Relaxed structures: TaNbO5

Hydrostatic pressure was applied to TaNbO5. The atoms and the lattice relaxed at each pressure.

TaNbO5 (C2/m), at 1.5 GPa, relaxed in PBEsol:
{"group": "C2/m", "cell": {"a": 7.653, "b": 7.698, "c": 6.788, "beta": 106.9}, "sites": [["Nb", "4i", 0.1773, 0.5, 0.2124], ["O", "4i", 0.0902, 0.5, 0.8676], ["O", "4i", 0.0918, 0, 0.8716], ["O", "4i", 0.2486, 0, 0.4977], ["O", "8j", 0.1797, 0.2512, 0.2003], ["Ta", "4i", 0.1777, 0, 0.2041]]}

TaNbO5 (C2/m), at 3 GPa, relaxed in PBEsol:
{"group": "C2/m", "cell": {"a": 7.635, "b": 7.683, "c": 6.776, "beta": 107.0}, "sites": [["Nb", "4i", 0.1775, 0.5, 0.2121], ["O", "4i", 0.09, 0.5, 0.8676], ["O", "4i", 0.0915, 0, 0.8714], ["O", "4i", 0.2486, 0, 0.4977], ["O", "8j", 0.1805, 0.2512, 0.1998], ["Ta", "4i", 0.1779, 0, 0.2042]]}

TaNbO5 (C2/m), at 6 GPa, relaxed in PBEsol:
{"group": "C2/m", "cell": {"a": 7.605, "b": 7.638, "c": 6.81, "beta": 108.76}, "sites": [["Nb", "4i", 0.1811, 0.5, 0.2123], ["O", "4i", 0.0858, 0.5, 0.8689], ["O", "4i", 0.0874, 0, 0.8721], ["O", "4i", 0.2488, 0, 0.4976], ["O", "8j", 0.1961, 0.2511, 0.2026], ["Ta", "4i", 0.1816, 0, 0.2044]]}
